HfRu2B2 (I4/mmm)

HfRu2B2 was derived from HfCo2B2 (I4/mmm) by replacing Co by Ru.

How was it computed?
Our DFT code relaxed the cell in r2SCAN, with our DFT code's soft PAW datasets, plane waves to 500 eV, Gaussian smearing of 0.1 eV. That geometry also served for RPA@r2SCAN (VASP). A copy was also relaxed with the hybrid HSE06 (our DFT code) and PBEsol (our DFT code).

Computing times, on virtual CPUs of a shared AMD EPYC server
Method | k-points | One run
r2SCAN (our DFT code) | 11×11×11 | 42 s on 1 CPU
PBEsol (our DFT code) | 11×11×11 | 26 s on 1 CPU
r2SCAN+rVV10 (our DFT code) | 11×11×11 | 24 s on 1 CPU
HSE06 (our DFT code) | 9×9×9 | 31 s on 4 CPUs
RPA@r2SCAN (VASP) | n/a | not given
PBEsol+DMFT (w2dynamics) | 16×16×16 | not given
One run is the wall time to compute the 5-atom cell from scratch, at fixed geometry with those k-points, plus any analysis of its bands, orbitals and charges, which differs between methods. The RPA's time for a cell covers about twenty starts of its program, on the primitive cell and several k-meshes, which count as one run. DMFT's k-points and times are for primitive cells, which can have fewer atoms, and one run covers its bands and all the iterations of its loop.

The RPA's numerical error is about 5 meV per atom in a crystal with a clear gap and 15 in one without, or at times three times that, so it doesn't resolve smaller differences. HSE06 tends to make a metal's bands too wide and its moments too large, so a GGA is often nearer to measurement. The density of states is a broadened average over interpolated bands, and can be 20% or more from the value at the Fermi level itself.

Where are the atoms?
The crystal is tetragonal (I4/mmm). Its primitive cell in POSCAR format:
HfRu2B2
1.0
-3.7373 0 0
0 3.7373 0
1.8686 -1.8686 -4.3043
B Ru Hf
2 2 1
Direct
0.6092 0.6092 0.2184
0.3908 0.3908 0.7816
0.75 0.25 0.5
0.25 0.75 0.5
0 0 0

What does the calculation predict?
Property | r2SCAN | HSE06 | PBEsol | RPA@r2SCAN
Formation energy (eV/atom) | −0.483 | −0.541 | −0.476 | −0.430
Volume per atom (Å³) | 12.02 | 12.03 | 11.85 | n/a
Bulk modulus (GPa) | n/a | 115 | 261 | n/a
Density of states at E_F (states/eV per atom) | 0.57 | 0.36 | 0.61 | n/a
Shear modulus (GPa) | n/a | n/a | 97 | n/a
Debye temperature from elasticity (K) | n/a | n/a | 430 | n/a

It has no band gap in r2SCAN, and the states at the Fermi level are mainly Ru d. It has none in HSE06 either. The machine-learned potential MACE-MPA-0 disagrees on the shear modulus, giving 67 GPa. Dynamical mean-field theory (PBEsol+DMFT in w2dynamics; U = 4.7 eV and J = 0.62 eV on Ru d) describes the paramagnet at 600 K. Such results depend on U and J. The paramagnet is a Fermi liquid. It has a mass enhancement of 1.1 and no large unscreened d moment.

What is known of its stability?
At 0 K, r2SCAN finds no imaginary vibration at the zone centre.